Monoclinic Tl4HClBr2 from first principles

Tl4HClBr2 was built from Cs4HClBr2 (P2/m) by replacing Cs by Tl.

The geometry is from PBEsol (VASP, 520 eV cutoff) under symmetry constraints. Single-point runs followed with the hybrid HSE06 (VASP). Values from the machine-learned potential PET-OMAD-S follow a separate relaxation.

Computing times, on virtual CPUs of a shared AMD EPYC server
Method | k-points | One run
PBEsol (VASP) | 3×6×3 | 2.3 min on 1 CPU
r2SCAN (VASP) | 3×6×3 | 3.4 min on 2 CPUs
r2SCAN-L (VASP) | 3×6×3 | 9.2 min on 8 CPUs
DD-RSH-CAM (VASP) | 2×3×2 | 2.2 min on 8 CPUs
HSE06 (VASP) | 2×4×2 | 2.2 min on 16 CPUs
PET-OMAD-S | n/a | under 1 s on 1 CPU
One run is the wall time to compute the 8-atom cell from scratch, at fixed geometry with those k-points, plus any analysis of its bands, orbitals and charges, which differs between methods. One run of DD-RSH-CAM (VASP) leaves out the run for its permittivity. Semilocal runs correct the energies, forces and stresses of HSE06 (VASP) for a coarse k-mesh, and a single run's time leaves them out.

A machine-learned potential finds that this structure, once disturbed, distorts and gains at least 30 meV per atom. Spin-orbit coupling is left out of the properties listed below, though the crystal holds Tl. The formation energy's elemental references include the Br2 molecule. The HSE06 k-mesh is coarse, which can put its gap about 0.05 eV off.

data_Tl4HClBr2
_symmetry_space_group_name_H-M 'P2/m'
_symmetry_Int_Tables_number 10
_cell_length_a 7.488
_cell_length_b 4.558
_cell_length_c 7.562
_cell_angle_alpha 90
_cell_angle_beta 112.23
_cell_angle_gamma 90
loop_
_atom_site_label
_atom_site_fract_x
_atom_site_fract_y
_atom_site_fract_z
H1 0 0 0
Cl1 0 0.5 0.5
Br1 0.5 0.5 0
Br2 0.5 0 0.5
Tl1 0.1941 0 0.7872
Tl2 0.2294 0.5 0.2372

Property | PBEsol | HSE06 | PET-OMAD-S
Band gap (eV) | 1.16 | 1.87 | n/a
Formation energy (eV/atom) | −0.542 | n/a | −0.537
Volume per atom (Å³) | 29.86 | n/a | 29.87
Bulk modulus (GPa) | 20 | n/a | 19

In PBEsol the gap is indirect; the valence edge is mainly Tl s and H s; the conduction edge is mainly Tl p. Local-orbital vdW-DF-C09 in the program SIESTA disagrees on the formation energy, giving −0.705 eV/atom. r2SCAN-L in the program VASP disagrees on the formation energy, giving −0.698 eV/atom.

At 0 K, PBEsol finds it unstable, with imaginary vibration at the zone centre (down to 157i cm⁻¹).